Relaxed structures: HfSn2

Shear strain was applied to HfSn2 between [001] and [010]. The strain is the decrease of the right angle between them, in hundredths of a radian. Only the atoms relaxed in the strained cells.

HfSn2 (Cmcm), relaxed in r2SCAN-L (VASP):
{"group": "Cmcm", "cell": {"a": 4.137, "b": 15.681, "c": 4.22}, "sites": [["Hf", "4c", 0, 0.1031, 0.25], ["Sn", "4c", 0, 0.2496, 0.75], ["Sn", "4c", 0, 0.4334, 0.25]]}

HfSn2 (Cmcm), relaxed in MS2 (VASP):
{"group": "Cmcm", "cell": {"a": 4.099, "b": 15.228, "c": 4.199}, "sites": [["Hf", "4c", 0, 0.1006, 0.25], ["Sn", "4c", 0, 0.2493, 0.75], ["Sn", "4c", 0, 0.4322, 0.25]]}

HfSn2 (Cmcm), +1.5% shear strain between [001] and [010], relaxed in r2SCAN (VASP):
{"group": "C2/m", "cell": {"a": 15.674, "b": 4.129, "c": 4.201, "beta": 90.86}, "sites": [["Hf", "4i", 0.1032, 0, 0.7487], ["Sn", "4i", 0.0666, 0.5, 0.2499], ["Sn", "4i", 0.2497, 0, 0.2499]]}

HfSn2 (Cmcm), +1.5% shear strain between [001] and [010], relaxed in PBEsol (VASP):
{"group": "C2/m", "cell": {"a": 15.366, "b": 4.103, "c": 4.204, "beta": 90.86}, "sites": [["Hf", "4i", 0.1012, 0, 0.7489], ["Sn", "4i", 0.0676, 0.5, 0.2499], ["Sn", "4i", 0.2495, 0, 0.25]]}

HfSn2 (Cmcm), +3% shear strain between [001] and [010], relaxed in r2SCAN (VASP):
{"group": "C2/m", "cell": {"a": 15.676, "b": 4.129, "c": 4.201, "beta": 91.72}, "sites": [["Hf", "4i", 0.1031, 0, 0.7474], ["Sn", "4i", 0.0666, 0.5, 0.2498], ["Sn", "4i", 0.2497, 0, 0.2498]]}

HfSn2 (Cmcm), +3% shear strain between [001] and [010], relaxed in PBEsol (VASP):
{"group": "C2/m", "cell": {"a": 15.367, "b": 4.103, "c": 4.204, "beta": 91.72}, "sites": [["Hf", "4i", 0.101, 0, 0.7478], ["Sn", "4i", 0.0677, 0.5, 0.2497], ["Sn", "4i", 0.2495, 0, 0.2499]]}

HfSn2 (Cmcm), +4.5% shear strain between [001] and [010], relaxed in r2SCAN (VASP):
{"group": "C2/m", "cell": {"a": 15.678, "b": 4.129, "c": 4.202, "beta": 92.58}, "sites": [["Hf", "4i", 0.1029, 0, 0.7461], ["Sn", "4i", 0.0667, 0.5, 0.2494], ["Sn", "4i", 0.2497, 0, 0.2498]]}

HfSn2 (Cmcm), +4.5% shear strain between [001] and [010], relaxed in PBEsol (VASP):
{"group": "C2/m", "cell": {"a": 15.369, "b": 4.103, "c": 4.205, "beta": 92.58}, "sites": [["Hf", "4i", 0.1007, 0, 0.7468], ["Sn", "4i", 0.0678, 0.5, 0.2494], ["Sn", "4i", 0.2495, 0, 0.2499]]}

HfSn2 (Cmcm), +4.5% shear strain between [001] and [010], relaxed in r2SCAN-L (VASP):
{"group": "C2/m", "cell": {"a": 15.687, "b": 4.136, "c": 4.221, "beta": 92.58}, "sites": [["Hf", "4i", 0.1027, 0, 0.7454], ["Sn", "4i", 0.0668, 0.5, 0.2489], ["Sn", "4i", 0.2495, 0, 0.2497]]}

HfSn2 (Cmcm), +4.5% shear strain between [001] and [010], relaxed in MS2 (VASP):
{"group": "C2/m", "cell": {"a": 15.235, "b": 4.099, "c": 4.202, "beta": 92.58}, "sites": [["Hf", "4i", 0.1002, 0, 0.746], ["Sn", "4i", 0.0682, 0.5, 0.249], ["Sn", "4i", 0.2492, 0, 0.2502]]}
